Relaxed structures: Ba2P7I

In Ba2P7I, one P atom in 28 (site 5 of 5) was replaced by S or Se. All runs used one cell of 40 atoms, in which the atoms and the lattice relaxed.

Ba2P7I (P21/m), relaxed in HSE06:
{"group": "P2_1/m", "cell": {"a": 6.415, "b": 7.001, "c": 12.147, "beta": 95.61}, "sites": [["Ba", "2e", 0.0806, 0.75, 0.3607], ["Ba", "2e", 0.3027, 0.75, 0.9516], ["I", "2e", 0.1563, 0.25, 0.9123], ["P", "2e", 0.1647, 0.25, 0.2247], ["P", "2e", 0.1655, 0.25, 0.4044], ["P", "2e", 0.4996, 0.25, 0.4447], ["P", "4f", 0.367, 0.0086, 0.1988], ["P", "4f", 0.3674, 0.5848, 0.688]]}

Ba2P7I (P21/m), relaxed in r2SCAN+D4:
{"group": "P2_1/m", "cell": {"a": 6.393, "b": 6.942, "c": 12.096, "beta": 95.94}, "sites": [["Ba", "2e", 0.075, 0.75, 0.361], ["Ba", "2e", 0.3019, 0.75, 0.9507], ["I", "2e", 0.1565, 0.25, 0.9134], ["P", "2e", 0.1642, 0.25, 0.2258], ["P", "2e", 0.1663, 0.25, 0.4066], ["P", "2e", 0.4983, 0.75, 0.5522], ["P", "4f", 0.3653, 0.5817, 0.6856], ["P", "4f", 0.368, 0.0062, 0.2]]}

Ba2P7I (P21/m), relaxed in HISS:
{"group": "P2_1/m", "cell": {"a": 6.396, "b": 6.982, "c": 12.098, "beta": 95.73}, "sites": [["Ba", "2e", 0.0789, 0.75, 0.3612], ["Ba", "2e", 0.3026, 0.75, 0.953], ["I", "2e", 0.1568, 0.25, 0.912], ["P", "2e", 0.1658, 0.25, 0.2249], ["P", "2e", 0.1663, 0.25, 0.4042], ["P", "2e", 0.4997, 0.25, 0.4449], ["P", "4f", 0.3672, 0.0092, 0.1994], ["P", "4f", 0.3678, 0.5864, 0.6874]]}

S substituting for P (site 5 of 5) in Ba2P7I (P21/m), 1 in 28, spin-polarized, relaxed in HSE06:
40
Lattice="-6.3747 6.9983 -0.0132 -6.3836 -7.0065 -0.0254 5.1747 0.0141 12.1669" pbc="T T T"
Ba -8.359 -1.758 0.596
Ba -1.983 -1.757 0.604
I -7.474 -5.247 1.03
I -7.454 1.742 1.014
P -4.276 -3.446 2.406
P -10.656 -0.069 2.404
P -4.286 -0.055 2.359
P -4.271 3.553 2.397
P -5.602 -1.751 2.708
P -5.598 5.241 2.734
P -2.711 -0.571 3.727
P -2.7 -2.89 3.756
P -9.087 -0.611 3.768
P -2.71 4.08 3.778
Ba -6.3 1.746 4.338
Ba 0.07 1.746 4.38
P -5.803 -1.739 4.88
P -5.807 5.236 4.907
P -3.703 -1.712 5.35
P -3.71 5.225 5.393
P -3.851 1.734 6.724
P -4.093 -5.189 7.027
P -1.95 -5.289 7.211
P -1.755 1.732 7.231
Ba -1.368 -1.816 7.746
Ba -7.65 -1.743 7.752
P -4.696 -3.498 8.267
P -4.881 0.589 8.326
P -4.88 2.892 8.317
S 1.571 0.295 8.434
P -1.985 -5.244 9.389
P -1.997 1.747 9.393
P -3.323 0.054 9.714
P -3.326 3.439 9.703
P 3.187 0.01 9.819
P -3.277 -3.541 9.857
I -0.09 -1.761 11.066
I -0.093 5.276 11.117
Ba 0.772 1.721 11.377
Ba -5.569 1.749 11.569

S substituting for P (site 5 of 5) in Ba2P7I (P21/m), 1 in 28, spin-polarized, relaxed in PBEsol:
40
Lattice="-6.2651 6.8276 0.0027 -6.2582 -6.8213 -0.0044 5.0449 0.0037 11.9529" pbc="T T T"
Ba -8.213 -1.695 0.62
Ba -1.959 -1.711 0.619
I -7.335 -5.103 1.025
I -7.314 1.711 1.015
P -4.22 0.003 2.318
P -4.212 3.417 2.344
P -4.204 -3.404 2.37
P -10.473 -0.007 2.373
P -5.535 -1.702 2.659
P -5.543 5.112 2.671
P -2.633 -2.853 3.732
P -8.906 -0.539 3.749
P -2.647 -0.505 3.696
P -2.654 3.936 3.737
Ba -6.236 1.708 4.301
Ba 0.018 1.699 4.31
P -5.752 -1.693 4.834
P -5.771 5.107 4.849
P -3.653 -1.66 5.33
P -3.674 5.094 5.353
P -3.787 1.682 6.581
P -4.032 -5.058 6.87
P -1.886 -5.183 7.07
P -1.693 1.688 7.115
Ba -1.325 -1.781 7.631
Ba -7.505 -1.703 7.631
P -4.629 -3.353 8.096
P -4.837 0.523 8.186
P -4.843 2.856 8.17
S 1.48 0.253 8.293
P -1.93 -5.116 9.253
P -1.957 1.711 9.279
P -3.282 0.005 9.59
P -3.299 3.407 9.573
P -3.224 -3.406 9.717
P 3.104 -0.053 9.66
I -0.117 -1.716 10.906
I -0.14 5.134 10.927
Ba 0.751 1.688 11.199
Ba -5.501 1.707 11.369

S substituting for P (site 5 of 5) in Ba2P7I (P21/m), 1 in 28, spin-polarized, relaxed in r2SCAN:
40
Lattice="-6.3973 7.0017 -0.0086 -6.3952 -6.9998 -0.0125 5.1718 0.0028 12.1816" pbc="T T T"
Ba -8.375 -1.75 0.617
Ba -1.98 -1.754 0.622
I -7.492 -5.241 1.036
I -7.476 1.748 1.018
P -4.287 -3.446 2.428
P -10.685 -0.057 2.433
P -4.297 -0.049 2.384
P -4.287 3.553 2.42
P -5.62 -1.747 2.737
P -5.622 5.244 2.759
P -2.71 -2.904 3.783
P -9.115 -0.585 3.8
P -2.721 -0.558 3.754
P -2.724 4.074 3.801
Ba -6.347 1.749 4.362
Ba 0.041 1.745 4.385
P -5.813 -1.738 4.917
P -5.824 5.242 4.941
P -3.711 -1.712 5.385
P -3.724 5.232 5.422
P -3.875 1.731 6.721
P -4.117 -5.193 7.021
P -1.97 -5.301 7.209
P -1.776 1.732 7.229
Ba -1.354 -1.819 7.769
Ba -7.663 -1.742 7.772
P -4.725 -3.506 8.272
P -4.904 0.575 8.334
P -4.908 2.898 8.322
S 1.554 0.266 8.428
P -2.003 -5.253 9.394
P -2.013 1.75 9.399
P -3.344 0.05 9.724
P -3.354 3.443 9.711
P 3.173 -0.004 9.822
P -3.297 -3.543 9.865
I -0.102 -1.767 11.102
I -0.114 5.265 11.141
Ba 0.756 1.719 11.39
Ba -5.608 1.745 11.581

S substituting for P (site 5 of 5) in Ba2P7I (P21/m), 1 in 28, spin-polarized, relaxed in HISS:
40
Lattice="-6.3546 6.9869 -0.0096 -6.3564 -6.9885 -0.0162 5.1435 0.0066 12.1086" pbc="T T T"
Ba -1.972 -1.754 0.589
Ba -8.326 -1.748 0.588
I -7.452 -5.23 1.036
I -7.433 1.741 1.021
P -4.26 -3.431 2.408
P -10.618 -0.07 2.412
P -4.271 -0.058 2.361
P -4.261 3.551 2.396
P -5.576 -1.745 2.708
P -5.577 5.232 2.728
P -2.704 -0.579 3.72
P -2.693 -2.87 3.75
P -9.058 -0.618 3.768
P -2.709 4.083 3.769
Ba -6.297 1.743 4.336
Ba 0.054 1.744 4.366
P -5.777 -1.732 4.867
P -5.788 5.226 4.888
P -3.687 -1.704 5.333
P -3.702 5.214 5.373
P -3.839 1.728 6.691
P -4.097 -5.193 7.005
P -1.962 -5.279 7.184
P -1.755 1.731 7.202
Ba -1.331 -1.803 7.709
Ba -7.622 -1.732 7.721
P -4.692 -3.501 8.231
P -4.864 0.595 8.281
P -4.868 2.868 8.272
S 1.553 0.285 8.386
P -2 -5.236 9.35
P -2.004 1.745 9.351
P -3.317 0.057 9.664
P -3.328 3.425 9.654
P -3.278 -3.535 9.804
P 3.162 0.005 9.769
I -0.095 -1.767 11.018
I -0.1 5.259 11.065
Ba 0.758 1.708 11.348
Ba -5.564 1.74 11.535

Se substituting for P (site 5 of 5) in Ba2P7I (P21/m), 1 in 28, spin-polarized, relaxed in HSE06:
40
Lattice="-6.3763 7.0022 -0.0175 -6.3997 -7.0236 -0.0273 5.1877 0.0173 12.1829" pbc="T T T"
Ba -8.374 -1.77 0.589
Ba -1.976 -1.772 0.612
I -7.488 -5.263 1.033
I -7.469 1.733 1.022
P -4.285 -3.454 2.41
P -10.672 -0.085 2.403
P -4.291 -0.064 2.356
P -4.271 3.554 2.393
P -5.611 -1.757 2.705
P -5.597 5.242 2.737
P -2.717 -0.578 3.726
P -2.711 -2.897 3.762
P -9.099 -0.628 3.763
P -2.706 4.08 3.771
Ba -6.292 1.746 4.342
Ba 0.07 1.753 4.379
P -5.815 -1.737 4.878
P -5.803 5.236 4.91
P -3.717 -1.712 5.35
P -3.703 5.22 5.39
P -3.849 1.734 6.739
P -4.053 -5.13 6.965
P -1.923 -5.284 7.226
P -1.753 1.733 7.248
Ba -7.665 -1.76 7.759
Ba -1.405 -1.842 7.753
P -4.686 -3.492 8.257
P -4.878 0.589 8.344
P -4.882 2.89 8.332
Se 1.502 0.24 8.39
P -1.993 -5.259 9.404
P -1.993 1.752 9.413
P -3.319 0.056 9.731
P -3.327 3.442 9.717
P -3.295 -3.564 9.87
P 3.234 -0.004 9.865
I -0.091 -1.769 11.082
I -0.07 5.27 11.129
Ba 0.78 1.72 11.429
Ba -5.571 1.745 11.579

Se substituting for P (site 5 of 5) in Ba2P7I (P21/m), 1 in 28, spin-polarized, relaxed in PBEsol:
40
Lattice="-6.2594 6.8266 -0.0011 -6.2774 -6.843 -0.0072 5.0565 0.0121 11.9655" pbc="T T T"
Ba -8.225 -1.715 0.614
Ba -1.953 -1.729 0.626
I -7.353 -5.128 1.028
I -7.328 1.694 1.021
P -4.226 -0.011 2.311
P -4.206 3.414 2.34
P -4.213 -3.417 2.375
P -10.485 -0.031 2.373
P -5.545 -1.714 2.655
P -5.536 5.108 2.679
P -2.644 -2.861 3.738
P -8.914 -0.565 3.744
P -2.655 -0.511 3.693
P -2.644 3.932 3.729
Ba -6.229 1.704 4.3
Ba 0.017 1.703 4.312
P -5.767 -1.695 4.829
P -5.758 5.104 4.856
P -3.669 -1.659 5.326
P -3.657 5.083 5.351
P -3.787 1.684 6.597
P -3.978 -4.989 6.798
P -1.851 -5.177 7.086
P -1.692 1.686 7.13
Ba -1.374 -1.816 7.632
Ba -7.514 -1.721 7.636
P -4.615 -3.346 8.083
Se 1.415 0.204 8.231
P -4.836 0.523 8.202
P -4.845 2.858 8.186
P -1.939 -5.132 9.269
P -1.953 1.714 9.297
P -3.279 0.007 9.606
P -3.296 3.408 9.586
P -3.245 -3.434 9.732
P 3.148 -0.058 9.702
I -0.118 -1.719 10.913
I -0.112 5.131 10.937
Ba 0.756 1.686 11.246
Ba -5.5 1.701 11.379

Se substituting for P (site 5 of 5) in Ba2P7I (P21/m), 1 in 28, spin-polarized, relaxed in r2SCAN:
40
Lattice="-6.397 7.0053 -0.0137 -6.4138 -7.0207 -0.0148 5.1863 0.0073 12.1995" pbc="T T T"
Ba -8.391 -1.766 0.612
Ba -1.974 -1.77 0.629
I -7.508 -5.261 1.04
I -7.491 1.737 1.024
P -4.296 -3.456 2.433
P -10.702 -0.077 2.431
P -4.303 -0.059 2.377
P -4.286 3.553 2.413
P -5.63 -1.755 2.734
P -5.62 5.243 2.761
P -2.729 -0.562 3.75
P -2.721 -2.908 3.788
P -9.128 -0.608 3.794
P -2.719 4.071 3.792
Ba -6.34 1.747 4.363
Ba 0.044 1.752 4.387
P -5.827 -1.735 4.913
P -5.818 5.24 4.943
P -3.725 -1.707 5.382
P -3.714 5.224 5.418
P -3.875 1.732 6.739
P -4.071 -5.132 6.961
P -1.94 -5.299 7.229
P -1.776 1.731 7.245
Ba -1.399 -1.852 7.775
Ba -7.679 -1.761 7.781
P -4.709 -3.499 8.261
P -4.908 2.899 8.34
Se 1.49 0.209 8.386
P -4.903 0.575 8.352
P -2.011 -5.269 9.414
P -2.01 1.751 9.418
P -3.341 0.051 9.742
P -3.351 3.443 9.728
P -3.316 -3.568 9.883
P 3.224 -0.015 9.871
I -0.105 -1.777 11.119
I -0.087 5.261 11.154
Ba 0.765 1.716 11.443
Ba -5.609 1.74 11.594

Se substituting for P (site 5 of 5) in Ba2P7I (P21/m), 1 in 28, spin-polarized, relaxed in HISS:
40
Lattice="-6.3549 6.9881 -0.0142 -6.3751 -7.0066 -0.0195 5.1586 0.0123 12.1264" pbc="T T T"
Ba -8.342 -1.763 0.581
Ba -1.966 -1.77 0.597
I -7.467 -5.248 1.039
I -7.447 1.729 1.027
P -4.27 -3.44 2.412
P -10.635 -0.088 2.409
P -4.277 -0.068 2.356
P -4.26 3.55 2.391
P -5.586 -1.752 2.704
P -5.575 5.23 2.731
P -2.711 -0.587 3.718
P -2.705 -2.878 3.755
P -9.072 -0.638 3.762
P -2.704 4.081 3.762
Ba -6.29 1.741 4.338
Ba 0.054 1.749 4.365
P -5.791 -1.731 4.864
P -5.783 5.224 4.891
P -3.702 -1.704 5.332
P -3.693 5.206 5.37
P -3.838 1.73 6.708
P -4.056 -5.132 6.945
P -1.935 -5.271 7.199
P -1.753 1.73 7.219
Ba -1.372 -1.833 7.715
Ba -7.637 -1.749 7.727
P -4.682 -3.494 8.223
Se 1.49 0.232 8.349
P -4.863 0.596 8.298
P -4.868 2.87 8.288
P -2.006 -5.247 9.365
P -2 1.747 9.37
P -3.315 0.059 9.681
P -3.326 3.426 9.67
P -3.296 -3.556 9.819
P 3.214 -0.004 9.818
I -0.096 -1.773 11.034
I -0.075 5.255 11.079
Ba 0.767 1.709 11.398
Ba -5.564 1.736 11.547
